Relaxed structures: Mn4GaAl

In Mn4GaAl, every Ga atom was replaced by Zn, In or Tl. Each began in the structure of Mn4GaAl, and the atoms and the lattice relaxed within its symmetry.

Mn4GaAl (Cmmm), relaxed in HSEsol:
{"group": "Cmmm", "cell": {"a": 3.911, "b": 8.591, "c": 3.915}, "sites": [["Al", "2c", 0, 0.5, 0.5], ["Ga", "2a", 0, 0, 0], ["Mn", "4i", 0, 0.3201, 0], ["Mn", "4j", 0, 0.1808, 0.5]]}

Mn4ZnAl (Cmmm), relaxed in PBEsol:
{"group": "Cmmm", "cell": {"a": 3.892, "b": 8.905, "c": 3.894}, "sites": [["Al", "2c", 0, 0.5, 0.5], ["Mn", "4i", 0, 0.3194, 0], ["Mn", "4j", 0, 0.1803, 0.5], ["Zn", "2a", 0, 0, 0]]}

Mn4ZnAl (Cmmm), relaxed in r2SCAN+rVV10:
{"group": "Cmmm", "cell": {"a": 3.915, "b": 8.807, "c": 3.918}, "sites": [["Al", "2c", 0, 0.5, 0.5], ["Mn", "4i", 0, 0.3193, 0], ["Mn", "4j", 0, 0.1806, 0.5], ["Zn", "2a", 0, 0, 0]]}

Mn4ZnAl (Cmmm), relaxed in HSE06:
{"group": "Cmmm", "cell": {"a": 3.938, "b": 8.687, "c": 3.965}, "sites": [["Al", "2c", 0, 0.5, 0.5], ["Mn", "4i", 0, 0.3165, 0], ["Mn", "4j", 0, 0.1849, 0.5], ["Zn", "2a", 0, 0, 0]]}

Mn4InAl (Cmmm), relaxed in PBEsol:
{"group": "Cmmm", "cell": {"a": 3.881, "b": 9.946, "c": 3.88}, "sites": [["Al", "2c", 0, 0.5, 0.5], ["In", "2a", 0, 0, 0], ["Mn", "4i", 0, 0.3122, 0], ["Mn", "4j", 0, 0.1883, 0.5]]}

Mn4InAl (Cmmm), relaxed in r2SCAN+rVV10:
{"group": "Cmmm", "cell": {"a": 3.913, "b": 9.792, "c": 3.909}, "sites": [["Al", "2c", 0, 0.5, 0.5], ["In", "2a", 0, 0, 0], ["Mn", "4i", 0, 0.3132, 0], ["Mn", "4j", 0, 0.1885, 0.5]]}

Mn4InAl (Cmmm), relaxed in HSE06 (doubtful: it relaxed to a cell whose proportions differ from the given one's by over 8%):
{"group": "Cmmm", "cell": {"a": 4.077, "b": 8.96, "c": 4.08}, "sites": [["Al", "2c", 0, 0.5, 0.5], ["In", "2a", 0, 0, 0], ["Mn", "4i", 0, 0.3149, 0], ["Mn", "4j", 0, 0.1891, 0.5]]}

Mn4TlAl (Cmmm), relaxed in PBEsol:
{"group": "Cmmm", "cell": {"a": 3.859, "b": 10.304, "c": 3.856}, "sites": [["Al", "2c", 0, 0.5, 0.5], ["Mn", "4i", 0, 0.3107, 0], ["Mn", "4j", 0, 0.19, 0.5], ["Tl", "2a", 0, 0, 0]]}

Mn4TlAl (Cmmm), relaxed in r2SCAN+rVV10:
{"group": "Cmmm", "cell": {"a": 3.874, "b": 10.236, "c": 3.873}, "sites": [["Al", "2c", 0, 0.5, 0.5], ["Mn", "4i", 0, 0.3109, 0], ["Mn", "4j", 0, 0.1903, 0.5], ["Tl", "2a", 0, 0, 0]]}

Mn4TlAl (Cmmm), relaxed in HSEsol:
{"group": "Cmmm", "cell": {"a": 3.83, "b": 10.084, "c": 3.836}, "sites": [["Al", "2c", 0, 0.5, 0.5], ["Mn", "4i", 0, 0.3125, 0], ["Mn", "4j", 0, 0.1929, 0.5], ["Tl", "2a", 0, 0, 0]]}

Mn4TlAl (Cmmm), relaxed in HSE06:
{"group": "Cmmm", "cell": {"a": 3.928, "b": 9.801, "c": 3.965}, "sites": [["Al", "2c", 0, 0.5, 0.5], ["Mn", "4i", 0, 0.3146, 0], ["Mn", "4j", 0, 0.1949, 0.5], ["Tl", "2a", 0, 0, 0]]}
